Crystal record: La4Ni8AgAuSb6 (I-42m)

La4Ni8AgAuSb6 was derived from La2Ni4AuSb3 (P-4m2) by replacing 50% of the Au by Ag in an ordered pattern.

The geometry is from r2SCAN (VASP, 450 eV cutoff) under symmetry constraints. Values from PBEsol (VASP) and the machine-learned potential MACE-MPA-0 follow a separate relaxation.

Computing times, on virtual CPUs of a shared Intel Xeon server
Method | k-points | One run
r2SCAN (VASP) | 5×5×5 | 7 min on 16 CPUs
PBEsol (VASP) | 5×5×5 | 3.7 min on 8 CPUs
r2SCAN-L (VASP) | 5×5×5 | 18 min on 12 CPUs
MACE-MPA-0 | n/a | under 1 s on 1 CPU
One run is the wall time to compute the 20-atom cell from scratch, at fixed geometry with those k-points, plus any analysis of its bands, orbitals and charges, which differs between methods.

The properties listed below are for a state with no moment on Ni. The density of states is a broadened average over interpolated bands, and can be 20% or more from the value at the Fermi level itself.

The crystal is tetragonal (I-42m). Its primitive cell in extended XYZ format, in Å:
20
Lattice="-4.4392 4.4392 0 -4.4392 -4.4392 0 4.4392 0 10.0105" pbc="T T T"
Ni 0 0 0
Ni -4.439 0 0
Ni -2.22 2.22 10
Ni -2.22 2.22 0.01
Ni -0.011 2.22 6.24
Ni 0.011 -2.22 6.24
Ni -6.659 -0.011 3.77
Ni -2.22 0.011 3.77
Sb 0 0 5.005
Sb -4.439 0 5.005
Sb 0.01 2.22 8.732
Sb -0.01 -2.22 8.732
Sb -6.659 0.01 1.279
Sb -2.22 -0.01 1.279
La -4.449 -2.22 2.413
La -4.43 2.22 2.413
La 2.22 -0.009 7.597
La -2.22 0.009 7.597
Ag -2.22 -2.22 5.005
Au -2.22 2.22 5.005

Formation energy (eV/atom): r2SCAN gives −0.698, PBEsol gives −0.673, MACE-MPA-0 gives −0.644
Volume per atom (Å³): r2SCAN gives 19.73, PBEsol gives 19.19, MACE-MPA-0 gives 20.07
Density of states within 0.4 eV of E_F (states/eV per atom): r2SCAN gives 0.53, PBEsol gives 0.57

It has no band gap in r2SCAN.

At 0 K, MACE-MPA-0 finds it unstable, with imaginary vibration at the zone centre (down to 35i cm⁻¹).